Relaxed structures: BaRhCu2

In BaRhCu2, every Cu atom was replaced by Zn or Ag. Each began in the structure of BaRhCu2, and the atoms and the lattice relaxed within its symmetry.

BaRhCu2 (R3m), relaxed in SOGGA11 (VASP):
{"group": "R3m", "cell": {"a": 4.449, "c": 16.491}, "sites": [["Ba", "3a", 0, 0, 0.9946], ["Cu", "3a", 0, 0, 0.1764], ["Cu", "3a", 0, 0, 0.4973], ["Rh", "3a", 0, 0, 0.8266]]}

BaRhCu2 (R3m), relaxed in LDA (GPAW):
{"group": "R3m", "cell": {"a": 4.238, "c": 15.92}, "sites": [["Ba", "3a", 0, 0, 0.9999], ["Cu", "3a", 0, 0, 0.1833], ["Cu", "3a", 0, 0, 0.4971], ["Rh", "3a", 0, 0, 0.8145]]}

BaRhZn2 (R3m), relaxed in SOGGA11 (VASP):
{"group": "R3m", "cell": {"a": 4.552, "c": 17.217}, "sites": [["Ba", "3a", 0, 0, 0.0047], ["Rh", "3a", 0, 0, 0.1727], ["Zn", "3a", 0, 0, 0.5098], ["Zn", "3a", 0, 0, 0.8178]]}

BaRhZn2 (R3m), relaxed in LDA (GPAW):
{"group": "R3m", "cell": {"a": 4.301, "c": 16.557}, "sites": [["Ba", "3a", 0, 0, 0.0027], ["Rh", "3a", 0, 0, 0.8129], ["Zn", "3a", 0, 0, 0.1899], ["Zn", "3a", 0, 0, 0.4893]]}

BaRhAg2 (R3m), relaxed in PBEsol (our DFT code) (doubtful: two programs disagree under PBEsol):
{"group": "R3m", "cell": {"a": 4.649, "c": 15.892}, "sites": [["Ag", "3a", 0, 0, 0.5097], ["Ag", "3a", 0, 0, 0.8098], ["Ba", "3a", 0, 0, 0.0033], ["Rh", "3a", 0, 0, 0.1822]]}

BaRhAg2 (R3m), relaxed in SOGGA11 (VASP):
{"group": "R3m", "cell": {"a": 4.837, "c": 16.792}, "sites": [["Ag", "3a", 0, 0, 0.5048], ["Ag", "3a", 0, 0, 0.8212], ["Ba", "3a", 0, 0, 0.0117], ["Rh", "3a", 0, 0, 0.1675]]}

BaRhAg2 (R3m), relaxed in LDA (GPAW):
{"group": "R3m", "cell": {"a": 4.579, "c": 15.874}, "sites": [["Ag", "3a", 0, 0, 0.1914], ["Ag", "3a", 0, 0, 0.4902], ["Ba", "3a", 0, 0, 0.9987], ["Rh", "3a", 0, 0, 0.8146]]}

BaRhZn2 (R3m), held on the lattice of BaRhCu2, relaxed in r2SCAN (our DFT code) (doubtful: two programs disagree under PBEsol):
{"group": "R3m", "cell": {"a": 4.317, "c": 16.196}, "sites": [["Ba", "3a", 0, 0, 0.0019], ["Rh", "3a", 0, 0, 0.8123], ["Zn", "3a", 0, 0, 0.1914], ["Zn", "3a", 0, 0, 0.4893]]}

BaRhZn2 (R3m), held on the lattice of BaRhCu2, relaxed in PBEsol (our DFT code) (doubtful: two programs disagree under PBEsol):
{"group": "R3m", "cell": {"a": 4.286, "c": 15.942}, "sites": [["Ba", "3a", 0, 0, 0.9979], ["Rh", "3a", 0, 0, 0.1899], ["Zn", "3a", 0, 0, 0.5103], ["Zn", "3a", 0, 0, 0.807]]}

BaRhZn2 (R3m), held on the lattice of BaRhCu2, relaxed in SOGGA11 (VASP):
{"group": "R3m", "cell": {"a": 4.451, "c": 16.502}, "sites": [["Ba", "3a", 0, 0, 0.9982], ["Rh", "3a", 0, 0, 0.822], ["Zn", "3a", 0, 0, 0.187], ["Zn", "3a", 0, 0, 0.4878]]}

BaRhZn2 (R3m), held on the lattice of BaRhCu2, relaxed in LDA (GPAW):
{"group": "R3m", "cell": {"a": 4.238, "c": 15.919}, "sites": [["Ba", "3a", 0, 0, 0.9978], ["Rh", "3a", 0, 0, 0.1909], ["Zn", "3a", 0, 0, 0.5093], ["Zn", "3a", 0, 0, 0.8071]]}
